Relaxed structures: HfZrTaO6

The Ta and Zr atoms of HfZrTaO6 were arranged in different patterns on the sites that they share. All patterns used one cell of 18 atoms with 4 of these sites, and the atoms and the lattice relaxed.

HfZrTaO6 (P-3m1), P-3m1 order with 0% unlike pairs, relaxed in PBE (VASP):
{"group": "P-3m1", "cell": {"a": 3.614, "c": 17.184}, "sites": [["Hf", "2c", 0, 0, 0.243], ["O", "2c", 0, 0, 0.1175], ["O", "2c", 0, 0, 0.3705], ["O", "2d", "1/3", "2/3", 0.0496], ["O", "2d", "1/3", "2/3", 0.2846], ["O", "2d", "1/3", "2/3", 0.5431], ["O", "2d", "1/3", "2/3", 0.7997], ["Ta", "2d", "1/3", "2/3", 0.925], ["Zr", "2d", "1/3", "2/3", 0.4139]]}
